Relaxed structures: Co3Cu

Biaxial strain was applied to Co3Cu in the (0001) plane. Positive strain is tensile. The atoms and the rest of the lattice relaxed, so that the only stress is the imposed one.

Co3Cu (P-6m2), -1.6% biaxial strain in the (0001) plane, spin-polarized, relaxed in PBEsol (VASP):
{"group": "P-6m2", "cell": {"a": 2.422, "c": 8.162}, "sites": [["Co", "1e", "2/3", "1/3", 0], ["Co", "2h", "1/3", "2/3", 0.2416], ["Cu", "1f", "2/3", "1/3", 0.5]]}

Co3Cu (P-6m2), -0.8% biaxial strain in the (0001) plane, spin-polarized, relaxed in PBEsol (VASP):
{"group": "P-6m2", "cell": {"a": 2.441, "c": 8.12}, "sites": [["Co", "1e", "2/3", "1/3", 0], ["Co", "2h", "1/3", "2/3", 0.2415], ["Cu", "1f", "2/3", "1/3", 0.5]]}

Co3Cu (P-6m2), +0.8% biaxial strain in the (0001) plane, spin-polarized, relaxed in PBEsol (VASP):
{"group": "P-6m2", "cell": {"a": 2.481, "c": 8.037}, "sites": [["Co", "1e", "2/3", "1/3", 0], ["Co", "2h", "1/3", "2/3", 0.2414], ["Cu", "1f", "2/3", "1/3", 0.5]]}

Co3Cu (P-6m2), +1.6% biaxial strain in the (0001) plane, spin-polarized, relaxed in PBEsol (VASP):
{"group": "P-6m2", "cell": {"a": 2.501, "c": 7.996}, "sites": [["Co", "1e", "2/3", "1/3", 0], ["Co", "2h", "1/3", "2/3", 0.2413], ["Cu", "1f", "2/3", "1/3", 0.5]]}

Co3Cu (P-6m2), +1.6% biaxial strain in the (0001) plane, other dimensions held, spin-polarized, relaxed in PBEsol (VASP):
{"group": "P-6m2", "cell": {"a": 2.501, "c": 8.079}, "sites": [["Co", "1e", "2/3", "1/3", 0], ["Co", "2h", "1/3", "2/3", 0.2409], ["Cu", "1f", "2/3", "1/3", 0.5]]}
